Crystal record: Y6Pt3Al2Ga (C2)

This crystal was derived from Y2PtAl (Amm2) by replacing 33.3% of the Al by Ga in an ordered pattern.

How was it computed?
Our DFT code relaxed the cell in r2SCAN, with our DFT code's soft PAW datasets, plane waves to 500 eV, Gaussian smearing of 0.1 eV. A copy was also relaxed with the hybrid HSE06 (our DFT code) and PBEsol (our DFT code).

Computing times, on virtual CPUs of a shared Intel Xeon server
Method | k-points | One run
r2SCAN (our DFT code) | 6×5×5 | 3 min on 2 CPUs
PBEsol (our DFT code) | 6×5×5 | 2.9 min on 1 CPU
MS-PBEl (VASP) | 6×5×5 | not given
r2SCAN (our DFT code, second run) | 6×5×5 | 2.8 min on 2 CPUs
HSE06 (our DFT code) | 6×5×5 | 4.5 min on 12 CPUs
HSE03 (our DFT code) | 6×5×5 | 97 s on 12 CPUs
One run is the wall time to compute the 12-atom cell from scratch, at fixed geometry with those k-points, plus any analysis of its bands, orbitals and charges, which differs between methods.

HSE06 tends to make a metal's bands too wide and its moments too large, so a GGA is often nearer to measurement. The density of states is a broadened average over interpolated bands, and can be 20% or more from the value at the Fermi level itself.

Where are the atoms?
data_Y6Pt3Al2Ga
_symmetry_space_group_name_H-M 'C2'
_symmetry_Int_Tables_number 5
_cell_length_a 9.57
_cell_length_b 10.994
_cell_length_c 5.831
_cell_angle_alpha 90
_cell_angle_beta 114.77
_cell_angle_gamma 90
loop_
_atom_site_label
_atom_site_fract_x
_atom_site_fract_y
_atom_site_fract_z
Ga1 0 0.5945 0.5
Al1 0.1553 0.0891 0.8055
Y1 0.1699 0.1664 0.3202
Y2 0 0.6576 0
Y3 0 0.8707 0.5
Y4 0.1683 0.3807 0.8277
Pt1 0.1682 0.4458 0.3258
Pt2 0 0.9522 0

What is known of its stability?
At 0 K, r2SCAN finds no imaginary vibration at the zone centre.

What does the calculation predict?
Formation energy (eV/atom): r2SCAN gives −0.956, HSE06 gives −0.987, PBEsol gives −0.860
Volume per atom (Å³): r2SCAN gives 23.21, HSE06 gives 23.27, PBEsol gives 22.44
Bulk modulus (GPa): PBEsol gives 84
Density of states within 0.4 eV of E_F (states/eV per atom): r2SCAN gives 0.75, HSE06 gives 0.61, PBEsol gives 0.82
Shear modulus (GPa): PBEsol gives 28
Debye temperature from elasticity (K): PBEsol gives 228

It has no band gap in r2SCAN. It has none in HSE06 or HSE03 either.